Crystal record: NbCu2Al (Fm-3m)

This crystal was built from NbRu2Al (Fm-3m) by replacing Ru by Cu.

VASP relaxed the cell in PBEsol, with PBE PAW potentials (Al, Cu, Nb_sv), a 500 eV cutoff, Gaussian smearing of 0.1 eV. A copy was also relaxed with the machine-learned potential PET-OMAD-S.

Computing times, on virtual CPUs of a shared Intel Xeon server
Method | k-points | One run
PBEsol (VASP) | 11×11×11 | not given
r2SCAN (GPAW) | 11×11×11 | 2 min on 2 CPUs
PET-OMAD-S | n/a | under 1 s on 1 CPU
One run is the wall time to compute the 4-atom cell from scratch, at fixed geometry with those k-points, plus any analysis of its bands, orbitals and charges, which differs between methods.

The thermal expansion is from quasi-harmonic theory to first order, for the perfect crystal. Against 85 measured crystals, PBEsol's mean coefficient was typically 8% off in insulators and 12% in metals, mostly too low, and one time in ten a quarter off or more. The phonons were computed in supercells, with k-meshes of their own and a smearing of 0.3 eV. The heat capacity is that of harmonic phonons and any free electrons at the static lattice, with the work of expansion. Against 97 measured crystals, PBEsol's heat capacity was typically 1.5% off, and one time in ten 5% or more.

Formation energy (eV/atom): PBEsol gives −0.069, PET-OMAD-S gives −0.074
Volume per atom (Å³): PBEsol gives 13.78, PET-OMAD-S gives 13.78
Mean linear thermal expansion coefficient at 300 K (10⁻⁶/K): PBEsol gives 10.69
Heat capacity at constant pressure at 300 K (J/(K·mol of atoms)): PBEsol gives 24.2

It has no band gap in PBEsol, and the states at the Fermi level are mainly Nb d.

At 0 K, PBEsol finds no imaginary vibration at the zone centre, though PET-OMAD-S finds it unstable, with imaginary vibration in a supercell of 32 atoms (down to 33i cm⁻¹).

The crystal is cubic (Fm-3m). Its primitive cell in JSON:
{"lattice_angstrom": [[0.0, 3.0209, 3.0209], [3.0209, 0.0, 3.0209], [3.0209, 3.0209, 0.0]], "species": ["Al", "Nb", "Cu", "Cu"], "fractional": [[0.0, 0.0, 0.0], [0.5, 0.5, 0.5], [0.25, 0.25, 0.25], [0.75, 0.75, 0.75]]}